Relaxed structures: AgAlSSe

Biaxial strain was applied to AgAlSSe in the (0001) plane. Positive strain is tensile. Indices refer to the conventional cell of the ordered crystal (R3m). The atoms and the rest of the lattice relaxed, so that the only stress is the imposed one.

AgAlSSe (R3m), -3% biaxial strain in the (0001) plane, relaxed in PBE (VASP):
{"group": "R3m", "cell": {"a": 3.963, "c": 20.616}, "sites": [["Ag", "3a", 0, 0, 0.4957], ["Al", "3a", 0, 0, 0.0118], ["S", "3a", 0, 0, 0.1159], ["Se", "3a", 0, 0, 0.6266]]}

AgAlSSe (R3m), -1.5% biaxial strain in the (0001) plane, relaxed in PBE (VASP):
{"group": "R3m", "cell": {"a": 4.025, "c": 20.314}, "sites": [["Ag", "3a", 0, 0, 0.5075], ["Al", "3a", 0, 0, 0.9881], ["S", "3a", 0, 0, 0.882], ["Se", "3a", 0, 0, 0.3724]]}

AgAlSSe (R3m), +1.5% biaxial strain in the (0001) plane, relaxed in PBE (VASP):
{"group": "R3m", "cell": {"a": 4.147, "c": 19.782}, "sites": [["Ag", "3a", 0, 0, 0.4862], ["Al", "3a", 0, 0, 0.0122], ["S", "3a", 0, 0, 0.1219], ["Se", "3a", 0, 0, 0.6296]]}

AgAlSSe (R3m), +3% biaxial strain in the (0001) plane, relaxed in PBE (VASP):
{"group": "R3m", "cell": {"a": 4.208, "c": 19.563}, "sites": [["Ag", "3a", 0, 0, 0.516], ["Al", "3a", 0, 0, 0.9877], ["S", "3a", 0, 0, 0.8766], ["Se", "3a", 0, 0, 0.3696]]}

AgAlSSe (R3m), +3% biaxial strain in the (0001) plane, other dimensions held, relaxed in PBE (VASP):
{"group": "R3m", "cell": {"a": 4.208, "c": 20.035}, "sites": [["Ag", "3a", 0, 0, 0.5167], ["Al", "3a", 0, 0, 0.9868], ["S", "3a", 0, 0, 0.8779], ["Se", "3a", 0, 0, 0.3687]]}
